Crystal record: H2As2ZrO6 (P-3)

This crystal was derived from H2P2ZrO6 (P-3) by replacing P by As.

How was it computed?
We optimised the atoms and lattice with plane-wave r2SCAN+D3(BJ) in our DFT code, keeping the symmetry. For comparison we relaxed it with the hybrid HSE06+D3 (VASP), rVV10 (VASP) and the machine-learned potential SevenNet-0+D3(BJ).

Computing times, on virtual CPUs of a shared AMD EPYC server
Method | k-points | One run
r2SCAN+D3(BJ) (our DFT code) | 6×6×5 | 41 s on 1 CPU
r2SCAN+D3(BJ) (VASP) | 6×6×5 | not given
rVV10 (VASP) | 6×6×5 | not given
r2SCAN (GPAW) | 6×6×5 | not given
HSE06+D3 (VASP) | 3×3×3 | not given
HISS (our DFT code) | 3×3×3 | 41 s on 1 CPU
SevenNet-0+D3(BJ) | n/a | under 1 s on 1 CPU
One run is the wall time to compute the 11-atom cell from scratch, at fixed geometry with those k-points, plus any analysis of its bands, orbitals and charges, which differs between methods. Semilocal runs correct the energies, forces and stresses of HSE06+D3 (VASP) for a coarse k-mesh, and a single run's time leaves them out.

HSE06+D3 (VASP): In tests on layered crystals, this functional mostly had a layer's own lattice within 1%, but put the layers 2 to 3% too far apart. The HSE06+D3 k-mesh is coarse, which can put its gap about 0.05 eV off.

What does the calculation predict?
Property | r2SCAN+D3(BJ) | HSE06+D3 | rVV10 | SevenNet-0+D3(BJ)
Band gap (eV) | 5.08 | 6.39 | 3.93 | n/a
Formation energy (eV/atom) | −1.691 | n/a | −1.617 | −1.484
Volume per atom (Å³) | 12.99 | 13.42 | 13.14 | 13.54
Bulk modulus (GPa) | n/a | n/a | 35 | 12
Harmonic-mean electron mass (m_e) | 1.257 | n/a | 0.624 | n/a
Harmonic-mean hole mass (m_e) | 1.18 | n/a | n/a | n/a
Shear modulus (GPa) | n/a | n/a | 28 | 22

In r2SCAN+D3(BJ) the gap is indirect; the valence edge is mainly O p; the conduction edge is mainly Zr d.

What is known of its stability?
At 0 K, r2SCAN+D3(BJ) finds no imaginary vibration at the zone centre.

Where are the atoms?
The crystal is trigonal (P-3). Its primitive cell in extended XYZ format, in Å:
11
Lattice="5.4278 0 0 -2.7139 4.7006 0 0 0 5.6005" pbc="T T T"
H 0 3.134 2.397
H 2.714 1.567 3.203
O -0.52 1.623 4.406
O 3.234 3.077 1.195
O 1.568 3.438 4.406
O 1.146 1.262 1.195
O -1.048 4.339 4.406
O 3.762 0.361 1.195
As 0 3.134 3.886
As 2.714 1.567 1.714
Zr 0 0 0

Zr has 6 O at 2.08 Å; As has 1 H at 1.49 and 3 O at 1.68 Å.